Tetragonal Ti2W2CN from first principles

This crystal was derived from Ti2Mo2CN (I-4m2; itself made from Ti2N by substitution) by replacing Mo by W.

We optimised the atoms and lattice with plane-wave PBEsol in VASP, keeping the symmetry. For comparison we relaxed it with the machine-learned potential PET-OMat-S.

Computing times, on virtual CPUs of a shared server
Method | k-points | One run
PBEsol (VASP) | 12×12×12 | 3 min on 2 CPUs
r2SCAN (VASP) | 12×12×12 | 3.5 min on 6 CPUs
PET-OMat-S | n/a | 1.1 s on 1 CPU
One run is the wall time to compute the 6-atom cell from scratch, at fixed geometry with those k-points, plus any analysis of its bands, orbitals and charges, which differs between methods.

The density of states is a broadened average over interpolated bands, and can be 20% or more from the value at the Fermi level itself. The formation energy's elemental references include diamond-cubic C.

The crystal is tetragonal (I-4m2). Its primitive cell in extended XYZ format, in Å:
6
Lattice="-2.1023 -2.1023 4.1906 2.1023 2.1023 4.1906 -2.1023 2.1023 -4.1906" pbc="T T T"
C 0 2.102 2.095
N 0 0 0
Ti 0 0 2.059
Ti 0 0 6.322
W 0 2.102 4.097
W 0 2.102 0.094

Formation energy (eV/atom): PBEsol gives −0.613, PET-OMat-S gives −0.533
Volume per atom (Å³): PBEsol gives 12.35, PET-OMat-S gives 12.73
Bulk modulus (GPa): PET-OMat-S gives 203
Density of states at E_F (states/eV per atom): PBEsol gives 0.75

It has no band gap in PBEsol, and the states at the Fermi level are mainly Ti d and W d. Local-orbital LDA in the program SIESTA disagrees on the formation energy, giving −0.771 eV/atom.

At 0 K, PET-OMat-S finds no imaginary vibration in a supercell of 48 atoms.